Tetragonal Hf4RuRh3 from first principles

The starting structure is a calculated one from the Alexandria database (agm005984156).

Our DFT code relaxed the cell in r2SCAN, with our DFT code's soft PAW datasets, plane waves to 500 eV, Gaussian smearing of 0.1 eV. That geometry also served for the hybrid HSE06 (our DFT code). A copy was also relaxed with PBEsol (our DFT code) and the machine-learned potential PET-MAD-S 1.6.

Computing times, on virtual CPUs of a shared AMD EPYC server
Method | k-points | One run
r2SCAN (our DFT code) | 8×8×8 | 71 s on 1 CPU
r2SCAN (VASP) | 8×8×8 | not given
PBEsol (our DFT code) | 8×8×8 | 54 s on 1 CPU
r2SCAN+SOC (our DFT code) | 8×8×8 | 85 s on 2 CPUs
HSE06 (our DFT code) | 8×8×8 | 38 s on 16 CPUs
HISS (our DFT code) | 8×8×8 | 34 s on 16 CPUs
PET-MAD-S 1.6 | n/a | under 1 s on 1 CPU
One run is the wall time to compute the 8-atom cell from scratch, at fixed geometry with those k-points, plus any analysis of its bands, orbitals and charges, which differs between methods.

HSE06 tends to make a metal's bands too wide and its moments too large, so a GGA is often nearer to measurement. The density of states is a broadened average over interpolated bands, and can be 20% or more from the value at the Fermi level itself.

The crystal is tetragonal (I4/mmm). Its primitive cell in extended XYZ format, in Å:
8
Lattice="0 -4.5307 0 -4.5307 0 0 2.2654 -2.2654 -6.676" pbc="T T T"
Ru 0 0 0
Rh -2.265 -2.265 0
Rh -2.265 -2.265 -3.405
Rh 0 -4.531 -3.271
Hf -2.265 -4.531 -5.011
Hf 0 -2.265 -1.665
Hf 0 -2.265 -5.011
Hf -2.265 -4.531 -1.665

Property | r2SCAN | HSE06 | PBEsol | PET-MAD-S 1.6
Formation energy (eV/atom) | −0.863 | n/a | −0.795 | −0.879
Volume per atom (Å³) | 17.13 | n/a | 16.79 | 17.25
Bulk modulus (GPa) | n/a | n/a | 197 | 155
Density of states at E_F (states/eV per atom) | 0.75 | 0.55 | 0.82 | n/a
Shear modulus (GPa) | n/a | n/a | 47 | 38
Debye temperature from elasticity (K) | n/a | n/a | 243 | 217
Highest phonon at Γ (cm⁻¹) | n/a | n/a | 172 | 167

It has no band gap in r2SCAN, and the states at the Fermi level are mainly Hf d and Rh d. It has none in HSE06 or HISS either.

At 0 K, PBEsol finds no imaginary vibration at the zone centre, though PET-MAD-S 1.6 finds it unstable, with imaginary vibration in a supercell of 64 atoms (down to 51i cm⁻¹).